Relaxed structures: Al5GaN6

The amount of Cd in Al5GaN6 was varied, by putting it in place of one Al atom (site 2 of 2) in cells of 36 and 12 atoms. In each cell the atoms and the lattice relaxed.

Cd substituting for Al (site 2 of 2) in Al5GaN6 (P31m), 6.67% Cd, spin-polarized, relaxed in PBEsol (Quantum ESPRESSO):
{"group": "R3", "cell": {"a": 9.428, "c": 15.285}, "sites": [["Al", "3a", 0, 0, 0.2237], ["Al", "3a", 0, 0, 0.5574], ["Al", "9b", 0.0007, 0.6648, 0.8889], ["Al", "9b", 0.2203, 0.7783, 0.726], ["Al", "9b", 0.2204, 0.7774, 0.3864], ["Al", "9b", 0.2213, 0.1118, 0.3906], ["Cd", "3a", 0, 0, 0.8863], ["Ga", "9b", 0.0006, 0.335, 0.8889], ["N", "3a", 0, 0, 0.0976], ["N", "3a", 0, 0, 0.4308], ["N", "3a", 0, 0, 0.7454], ["N", "9b", 0.0002, 0.6653, 0.0979], ["N", "9b", 0.0006, 0.3352, 0.094], ["N", "9b", 0.2063, 0.7863, 0.604], ["N", "9b", 0.2188, 0.7741, 0.2618], ["N", "9b", 0.2195, 0.7726, 0.9311]]}

Cd substituting for Al (site 2 of 2) in Al5GaN6 (P31m), 20% Cd, spin-polarized, relaxed in PBEsol (Quantum ESPRESSO):
12
Lattice="0 0 5.1699 0 5.534 0 -4.7926 2.767 0" pbc="T T T"
Al -3.195 1.845 0.016
Ga -1.598 4.612 0.016
N -3.195 1.845 1.908
N -1.598 4.612 1.962
N 0 1.845 2.227
Al -3.154 3.655 2.575
Al -1.647 6.438 2.575
Al -4.784 6.509 2.575
N -2.993 3.535 4.449
N -1.832 6.358 4.449
N -4.76 6.709 4.449
Cd 0 1.845 5.111
